Relaxed structures: Ag3Hg

In Ag3Hg, every Ag atom was replaced by Li or Pd. Each began in the structure of Ag3Hg, and the atoms and the lattice relaxed within its symmetry.

Ag3Hg (Pm-3m), relaxed in vdW-DF-cx (Quantum ESPRESSO):
{"group": "Pm-3m", "cell": {"a": 4.131}, "sites": [["Ag", "3c", 0, 0.5, 0.5], ["Hg", "1a", 0, 0, 0]]}

Ag3Hg (Pm-3m), relaxed in r2SCAN+rVV10 (VASP):
{"group": "Pm-3m", "cell": {"a": 4.163}, "sites": [["Ag", "3c", 0, 0.5, 0.5], ["Hg", "1a", 0, 0, 0]]}

Ag3Hg (Pm-3m), relaxed in revPBE (SIESTA):
{"group": "Pm-3m", "cell": {"a": 4.249}, "sites": [["Ag", "3c", 0, 0.5, 0.5], ["Hg", "1a", 0, 0, 0]]}

Li3Hg (Pm-3m), relaxed in PBEsol (VASP):
{"group": "Pm-3m", "cell": {"a": 4.087}, "sites": [["Hg", "1a", 0, 0, 0], ["Li", "3c", 0, 0.5, 0.5]]}

Li3Hg (Pm-3m), relaxed in vdW-DF-cx (Quantum ESPRESSO):
{"group": "Pm-3m", "cell": {"a": 4.135}, "sites": [["Hg", "1a", 0, 0, 0], ["Li", "3c", 0, 0.5, 0.5]]}

Li3Hg (Pm-3m), relaxed in r2SCAN+rVV10 (VASP):
{"group": "Pm-3m", "cell": {"a": 4.097}, "sites": [["Hg", "1a", 0, 0, 0], ["Li", "3c", 0, 0.5, 0.5]]}

Pd3Hg (Pm-3m), relaxed in vdW-DF-cx (Quantum ESPRESSO):
{"group": "Pm-3m", "cell": {"a": 3.978}, "sites": [["Hg", "1a", 0, 0, 0], ["Pd", "3c", 0, 0.5, 0.5]]}

Pd3Hg (Pm-3m), relaxed in r2SCAN+rVV10 (VASP):
{"group": "Pm-3m", "cell": {"a": 4.002}, "sites": [["Hg", "1a", 0, 0, 0], ["Pd", "3c", 0, 0.5, 0.5]]}

Pd3Hg (Pm-3m), relaxed in revPBE (SIESTA):
{"group": "Pm-3m", "cell": {"a": 4.085}, "sites": [["Hg", "1a", 0, 0, 0], ["Pd", "3c", 0, 0.5, 0.5]]}

Li3Hg (Pm-3m), held on the lattice of Ag3Hg, relaxed in PBEsol (VASP):
{"group": "Pm-3m", "cell": {"a": 4.129}, "sites": [["Hg", "1a", 0, 0, 0], ["Li", "3c", 0, 0.5, 0.5]]}

Li3Hg (Pm-3m), held on the lattice of Ag3Hg, relaxed in vdW-DF-cx (Quantum ESPRESSO):
{"group": "Pm-3m", "cell": {"a": 4.131}, "sites": [["Hg", "1a", 0, 0, 0], ["Li", "3c", 0, 0.5, 0.5]]}

Li3Hg (Pm-3m), held on the lattice of Ag3Hg, relaxed in r2SCAN+rVV10 (VASP):
{"group": "Pm-3m", "cell": {"a": 4.162}, "sites": [["Hg", "1a", 0, 0, 0], ["Li", "3c", 0, 0.5, 0.5]]}
